Relaxed structures: CO2

One point defect at a time was put into CO2: C vacancy; Li interstitial. The perfect cell has 24 atoms. Its lattice was held, and the atoms relaxed.

A neutral C vacancy in CO2 (P41212), 24-atom cell, spin-polarized, relaxed in r2SCAN (VASP):
{"group": "C2", "cell": {"a": 12.527, "b": 5.695, "c": 5.695, "beta": 117.04}, "sites": [["C", "2a", 0, 0.9288, 0], ["C", "4c", 0.1242, 0.7522, 0.8106], ["C", "4c", 0.1275, 0.2462, 0.303], ["C", "4c", 0.2488, 0.0668, 0.7473], ["O", "4c", 0.0167, 0.7836, 0.8222], ["O", "4c", 0.0253, 0.2708, 0.316], ["O", "4c", 0.1063, 0.0519, 0.1286], ["O", "4c", 0.1082, 0.566, 0.6541], ["O", "4c", 0.1422, 0.9537, 0.6821], ["O", "4c", 0.1482, 0.4389, 0.1728], ["O", "4c", 0.2302, 0.7275, 0.0459], ["O", "4c", 0.2335, 0.2096, 0.5311]]}

A neutral C vacancy in CO2 (P41212), 24-atom cell, spin-polarized, relaxed in PBEsol (VASP):
{"group": "C2", "cell": {"a": 12.558, "b": 5.697, "c": 5.697, "beta": 116.98}, "sites": [["C", "2a", 0, 0.9349, 0], ["C", "4c", 0.1232, 0.7513, 0.8121], ["C", "4c", 0.1235, 0.2478, 0.3065], ["C", "4c", 0.2494, 0.565, 0.253], ["O", "4c", 0.0171, 0.7902, 0.823], ["O", "4c", 0.0204, 0.2666, 0.3186], ["O", "4c", 0.1004, 0.5656, 0.6486], ["O", "4c", 0.1064, 0.0557, 0.1307], ["O", "4c", 0.1441, 0.4439, 0.1784], ["O", "4c", 0.1452, 0.9449, 0.6792], ["O", "4c", 0.2297, 0.7205, 0.0432], ["O", "4c", 0.2308, 0.2125, 0.5327]]}

A neutral Li interstitial in CO2 (P41212), 24-atom cell, spin-polarized, relaxed in r2SCAN (VASP):
25
Lattice="-4.0271 4.0271 0 -4.0271 -4.0271 0 4.0271 0 5.5787" pbc="T T T"
C -3.231 -2.68 0.115
O -3.053 -1.35 0.246
O -2.894 2.702 0.213
O -3.21 0.703 1.141
O -3.061 -3.374 1.259
C -3.376 -0.651 1.395
Li -5.107 1.08 1.395
C -3.271 3.271 1.395
O -0.654 -0.966 1.53
O -4.731 -0.817 1.649
O -2.677 -0.974 2.543
O -2.702 2.894 2.576
C -1.347 -0.796 2.674
C -1.298 2.721 2.842
O -1.026 1.412 2.941
O -1.167 -2.803 3.107
O -0.868 -0.572 3.848
O -0.949 3.275 4.031
C -0.838 -3.387 4.14
C -0.641 0.838 4.228
O 0.752 0.949 4.337
O -3.455 0.868 4.52
O -1.224 1.167 5.261
O 2.615 1.026 5.427
C 1.306 1.298 5.526

A neutral Li interstitial in CO2 (P41212), 24-atom cell, spin-polarized, relaxed in PBEsol (VASP):
25
Lattice="-4.0286 4.0286 0 -4.0286 -4.0286 0 4.0286 0 5.5959" pbc="T T T"
C -3.196 -2.686 0.098
O -3.053 -1.35 0.245
O -2.899 2.701 0.215
O -3.207 0.702 1.143
O -3.067 -3.375 1.256
C -3.371 -0.658 1.399
Li -5.101 1.073 1.399
C -3.273 3.273 1.399
O -0.654 -0.962 1.542
O -4.731 -0.821 1.655
O -2.679 -0.975 2.553
O -2.701 2.899 2.583
C -1.343 -0.832 2.699
C -1.298 2.726 2.849
O -1.031 1.409 2.957
O -1.185 -2.797 3.113
O -0.872 -0.57 3.872
O -0.949 3.281 4.039
C -0.846 -3.38 4.156
C -0.648 0.846 4.237
O 0.747 0.949 4.355
O -3.458 0.872 4.522
O -1.232 1.185 5.28
O 2.619 1.031 5.437
C 1.303 1.298 5.545
